Relaxed structures: ScGa2BN4

In ScGa2BN4, every Sc atom was replaced by Y or In. Each began in the structure of ScGa2BN4, and the atoms and the lattice relaxed within its symmetry.

InGa2BN4 (P3m1), unstable to distortion according to a learned potential, relaxed in r2SCAN:
{"group": "P3m1", "cell": {"a": 3.137, "c": 10.361}, "sites": [["B", "1a", 0, 0, 0.0033], ["Ga", "1a", 0, 0, 0.5128], ["Ga", "1b", "1/3", "2/3", 0.7657], ["In", "1b", "1/3", "2/3", 0.2392], ["N", "1a", 0, 0, 0.1453], ["N", "1a", 0, 0, 0.6973], ["N", "1b", "1/3", "2/3", 0.4448], ["N", "1b", "1/3", "2/3", 0.9517]]}

YGa2BN4 (P3m1), held on the lattice of ScGa2BN4, relaxed in r2SCAN:
{"group": "P3m1", "cell": {"a": 3.141, "c": 10.137}, "sites": [["B", "1a", 0, 0, 0.9965], ["Ga", "1a", 0, 0, 0.5173], ["Ga", "1b", "1/3", "2/3", 0.7641], ["N", "1a", 0, 0, 0.1378], ["N", "1a", 0, 0, 0.7032], ["N", "1b", "1/3", "2/3", 0.4539], ["N", "1b", "1/3", "2/3", 0.9512], ["Y", "1b", "1/3", "2/3", 0.236]]}
